Relaxed structures: AgCuGa2Se4

A uniaxial stress strained AgCuGa2Se4 along [110]. Positive strain is tensile. The atoms and the rest of the lattice relaxed, so that the only stress is the imposed one.

AgCuGa2Se4 (I-4), -0.75% uniaxial strain along [110], relaxed in PBEsol (VASP):
{"group": "C2", "cell": {"a": 8.04, "b": 11.22, "c": 5.706, "beta": 134.78}, "sites": [["Ag", "2b", 0, 0.7508, 0.5], ["Cu", "2a", 0, 0.0003, 0], ["Ga", "2a", 0, 0.5002, 0], ["Ga", "2b", 0, 0.2501, 0.5], ["Se", "4c", 0.236, 0.1182, 0.494], ["Se", "4c", 0.2418, 0.3811, 0.9772]]}

AgCuGa2Se4 (I-4), -1.5% uniaxial strain along [110], relaxed in PBEsol (VASP):
{"group": "C2", "cell": {"a": 7.979, "b": 11.275, "c": 5.684, "beta": 134.56}, "sites": [["Ag", "2b", 0, 0.7516, 0.5], ["Cu", "2a", 0, 0.0008, 0], ["Ga", "2a", 0, 0.5005, 0], ["Ga", "2b", 0, 0.2502, 0.5], ["Se", "4c", 0.2362, 0.1178, 0.494], ["Se", "4c", 0.2419, 0.3807, 0.9771]]}

AgCuGa2Se4 (I-4), -2.25% uniaxial strain along [110], relaxed in PBEsol (VASP):
{"group": "C2", "cell": {"a": 7.918, "b": 11.328, "c": 5.662, "beta": 134.33}, "sites": [["Ag", "2b", 0, 0.7528, 0.5], ["Cu", "2a", 0, 0.0012, 0], ["Ga", "2a", 0, 0.5006, 0], ["Ga", "2b", 0, 0.2501, 0.5], ["Se", "4c", 0.2368, 0.1174, 0.494], ["Se", "4c", 0.242, 0.3802, 0.9765]]}

AgCuGa2Se4 (I-4), -2.25% uniaxial strain along [110], other dimensions held, relaxed in PBEsol (VASP):
{"group": "C2", "cell": {"a": 7.918, "b": 11.163, "c": 5.664, "beta": 134.35}, "sites": [["Ag", "2b", 0, 0.7528, 0.5], ["Cu", "2a", 0, 0.0013, 0], ["Ga", "2a", 0, 0.5007, 0], ["Ga", "2b", 0, 0.2502, 0.5], ["Se", "4c", 0.2367, 0.1173, 0.4941], ["Se", "4c", 0.2419, 0.3802, 0.9765]]}
